Relaxed structures: BeZnSe2

In BeZnSe2, every Zn atom was replaced by Mg or Cd. Each began in the structure of BeZnSe2, and the atoms and the lattice relaxed within its symmetry.

BeZnSe2 (P-4m2), relaxed in r2SCAN+D4:
{"group": "P-4m2", "cell": {"a": 3.798, "c": 5.449}, "sites": [["Be", "1c", 0.5, 0.5, 0.5], ["Se", "2g", 0, 0.5, 0.2752], ["Zn", "1a", 0, 0, 0]]}

BeMgSe2 (P-4m2), relaxed in r2SCAN+D4:
{"group": "P-4m2", "cell": {"a": 3.857, "c": 5.717}, "sites": [["Be", "1c", 0.5, 0.5, 0.5], ["Mg", "1a", 0, 0, 0], ["Se", "2g", 0, 0.5, 0.2864]]}

BeCdSe2 (P-4m2), relaxed in r2SCAN+D4:
{"group": "P-4m2", "cell": {"a": 3.896, "c": 5.858}, "sites": [["Be", "1c", 0.5, 0.5, 0.5], ["Cd", "1a", 0, 0, 0], ["Se", "2g", 0, 0.5, 0.2976]]}

BeCdSe2 (P-4m2), held on the lattice of BeZnSe2, relaxed in r2SCAN:
{"group": "P-4m2", "cell": {"a": 3.812, "c": 5.468}, "sites": [["Be", "1c", 0.5, 0.5, 0.5], ["Cd", "1a", 0, 0, 0], ["Se", "2g", 0, 0.5, 0.3017]]}

BeCdSe2 (P-4m2), held on the lattice of BeZnSe2, relaxed in PBEsol:
{"group": "P-4m2", "cell": {"a": 3.79, "c": 5.432}, "sites": [["Be", "1c", 0.5, 0.5, 0.5], ["Cd", "1a", 0, 0, 0], ["Se", "2g", 0, 0.5, 0.3022]]}

BeCdSe2 (P-4m2), held on the lattice of BeZnSe2, relaxed in r2SCAN+D4:
{"group": "P-4m2", "cell": {"a": 3.798, "c": 5.449}, "sites": [["Be", "1c", 0.5, 0.5, 0.5], ["Cd", "1a", 0, 0, 0], ["Se", "2g", 0, 0.5, 0.3019]]}
